Relaxed structures: Mo3TlTe3

Films of Mo3TlTe3 with (0001) faces were cut to different thicknesses. Each has the bulk's composition, and bare surfaces. The in-plane lattice was held at the bulk's, and all atoms relaxed.

Mo3TlTe3 (P63/m), relaxed in PBE (VASP):
{"group": "P6_3/m", "cell": {"a": 9.745, "c": 4.609}, "sites": [["Mo", "6h", 0.0256, 0.1686, 0.75], ["Te", "6h", 0.0551, 0.3602, 0.25], ["Tl", "2d", "1/3", "2/3", 0.75]]}

The (0001) surface of Mo3TlTe3 (P63/m), 4.6 Å film, relaxed in PBE (VASP):
14
Lattice="9.7455 0 0 -4.8727 8.4398 0 0 0 15.3046" pbc="T T F"
Te 6.623 0.52 6.409
Te 2.012 2.444 6.409
Te 5.983 5.476 6.409
Mo -0.53 1.398 6.592
Mo 3.927 7.282 6.592
Mo -3.397 8.2 6.592
Tl 0 5.627 6.976
Tl 4.873 2.813 8.329
Mo 8.27 0.24 8.712
Mo 0.945 1.158 8.712
Mo 5.403 7.042 8.712
Te -1.11 2.964 8.895
Te 2.861 5.996 8.895
Te -1.751 7.919 8.895

The (0001) surface of Mo3TlTe3 (P63/m), 6.9 Å film, relaxed in PBE (VASP):
21
Lattice="9.7455 0 0 -4.8727 8.4398 0 0 0 17.6092" pbc="T T F"
Te 6.573 0.43 6.393
Te 1.958 2.532 6.393
Te 6.087 5.478 6.393
Mo -0.544 1.311 6.577
Tl 0 5.627 6.648
Mo 4.009 7.314 6.577
Mo -3.465 8.255 6.577
Mo 8.148 0.217 8.805
Mo 0.987 1.275 8.805
Tl 4.873 2.813 8.805
Te -1.215 3.011 8.805
Te 2.873 5.883 8.805
Mo 5.484 6.948 8.805
Te -1.658 7.986 8.805
Mo -0.544 1.311 11.032
Tl 0 5.627 10.961
Mo 4.009 7.314 11.032
Mo -3.465 8.255 11.032
Te 6.573 0.43 11.217
Te 1.958 2.532 11.217
Te 6.087 5.478 11.217

The (0001) surface of Mo3TlTe3 (P63/m), 9.2 Å film, relaxed in PBE (VASP):
28
Lattice="9.7455 0 0 -4.8727 8.4398 0 0 0 19.9138" pbc="T T F"
Te 6.574 0.457 6.384
Te 1.981 2.518 6.384
Te 6.063 5.465 6.384
Mo -0.544 1.296 6.555
Tl 0 5.627 6.647
Mo 4.022 7.321 6.555
Mo -3.478 8.263 6.555
Tl 4.873 2.813 8.325
Mo 8.19 0.271 8.811
Mo 1.012 1.211 8.811
Te -1.128 3.056 8.817
Te 2.791 5.935 8.817
Mo 5.416 6.958 8.811
Te -1.662 7.889 8.817
Te 6.535 0.551 11.097
Mo -0.543 1.482 11.103
Te 2.082 2.505 11.097
Te 6.001 5.384 11.097
Mo 3.861 7.229 11.103
Mo -3.318 8.169 11.103
Tl 0 5.627 11.589
Tl 4.873 2.813 13.266
Mo 8.351 0.177 13.359
Mo 0.85 1.119 13.359
Mo 5.417 7.144 13.359
Te -1.19 2.975 13.529
Te 2.891 5.921 13.529
Te -1.701 7.983 13.529

The (0001) surface of Mo3TlTe3 (P63/m), 11.5 Å film, relaxed in PBE (VASP):
35
Lattice="9.7455 0 0 -4.8727 8.4398 0 0 0 22.2184" pbc="T T F"
Te 6.582 0.463 6.383
Te 1.983 2.508 6.383
Te 6.053 5.469 6.383
Mo -0.532 1.326 6.584
Mo 3.99 7.316 6.584
Mo -3.458 8.237 6.584
Tl 0 5.627 6.671
Tl 4.873 2.813 8.443
Mo 8.184 0.231 8.785
Mo 0.98 1.237 8.785
Te -1.192 3.033 8.814
Te 2.842 5.891 8.814
Mo 5.454 6.973 8.785
Te -1.65 7.955 8.814
Te 6.5 0.501 11.109
Mo -0.554 1.423 11.109
Te 2.057 2.56 11.109
Te 6.062 5.379 11.109
Tl 0 5.627 11.109
Mo 3.917 7.249 11.109
Mo -3.364 8.208 11.109
Mo 8.184 0.231 13.434
Mo 0.98 1.237 13.434
Te -1.192 3.033 13.405
Te 2.842 5.891 13.405
Mo 5.454 6.973 13.434
Te -1.65 7.955 13.405
Tl 4.873 2.813 13.776
Tl 0 5.627 15.548
Mo -0.532 1.326 15.635
Mo 3.99 7.316 15.635
Mo -3.458 8.237 15.635
Te 6.582 0.463 15.836
Te 1.983 2.508 15.836
Te 6.053 5.469 15.836
